Relaxed structures: InSiTe3

The amount of Ru in InSiTe3 was varied, by putting it in place of one Te atom in cells of 30 and 10 atoms. In each cell the atoms and the lattice relaxed.

Ru substituting for Te in InSiTe3 (P-31m), 5.56% Ru, relaxed in r2SCAN+rVV10:
30
Lattice="7.1713 0 6.9106 -3.3674 6.2251 6.6782 -3.3674 -6.2251 6.6782" pbc="T T T"
Si 0.076 0 1.552
Ru 1.849 0 2.99
Te -2.288 0 4.678
Si 0.225 0 4.891
Te 5.067 0 4.96
Te -1.884 -4.204 5.152
Te -1.884 4.204 5.152
Si 0.265 0 7.282
In -0.332 -4.656 7.717
In -0.332 4.656 7.717
Te 2.527 0 8.313
Te -0.997 -1.866 8.429
Te -0.997 1.866 8.429
Te -1.845 -4.048 11.127
Te -1.845 4.048 11.127
Te 1.561 -2.039 11.537
Te 1.561 2.039 11.537
Te -2.176 0 11.803
Si 0.256 0 12.266
In 0.359 -4.115 13.286
In 0.359 4.115 13.286
In 3.806 -2.088 13.554
In 3.806 2.088 13.554
Si 0.271 0 14.563
Te -0.92 -2.126 15.229
Te -0.92 2.126 15.229
Te 2.459 -4.058 15.36
Te 2.635 0 15.376
Te 2.459 4.058 15.36
Si 0.6 0 19.462

Ru substituting for Te in InSiTe3 (P-31m), 5.56% Ru, relaxed in rVV10:
30
Lattice="7.2832 0 6.9215 -3.4447 6.3576 6.7146 -3.4447 -6.3576 6.7146" pbc="T T T"
Si 0.062 0 1.545
Ru 1.85 0 3.029
Te -2.341 0 4.657
Si 0.211 0 4.949
Te 5.144 0 4.917
Te -1.921 -4.31 5.135
Te -1.921 4.31 5.135
Si 0.258 0 7.357
In -0.341 -4.744 7.794
In -0.341 4.744 7.794
Te 2.555 0 8.394
Te -1.048 -1.893 8.507
Te -1.048 1.893 8.507
Te -1.933 -4.117 11.181
Te -1.933 4.117 11.181
Te 1.535 -2.07 11.512
Te 1.535 2.07 11.512
Te -2.252 0 11.83
Si 0.224 0 12.289
In 0.326 -4.208 13.334
In 0.326 4.208 13.334
In 3.842 -2.132 13.57
In 3.842 2.132 13.57
Si 0.257 0 14.616
Te -0.935 -2.158 15.343
Te -0.935 2.158 15.343
Te 2.474 -4.149 15.443
Te 2.653 0 15.448
Te 2.474 4.149 15.443
Si 0.57 0 19.509

Ru substituting for Te in InSiTe3 (P-31m), 16.7% Ru, relaxed in r2SCAN+rVV10:
10
Lattice="0.1277 0 5.5557 6.7639 0 0.1318 -3.3819 6.9805 -0.0659" pbc="T T T"
In -0.371 5.269 0.503
In 3.011 1.712 0.569
Si 0.27 0 0.947
Te 2.298 4.7 1.317
Te 5.68 2.28 1.383
Ru 2.013 0 2.438
Te -1.848 4.678 3.65
Te 1.534 2.303 3.716
Te 4.502 0 3.896
Si 0.332 0 4.135

Ru substituting for Te in InSiTe3 (P-31m), 16.7% Ru, relaxed in rVV10:
10
Lattice="0.1377 0 5.6521 6.9288 0 0.1425 -3.4644 7.0976 -0.0713" pbc="T T T"
In -0.371 5.354 0.51
In 3.093 1.743 0.581
Si 0.276 0 0.96
Te 5.824 2.312 1.43
Te 2.359 4.786 1.359
Ru 2.042 0 2.477
Te -1.896 4.746 3.706
Te 1.568 2.351 3.777
Te 4.627 0 3.947
Si 0.351 0 4.218
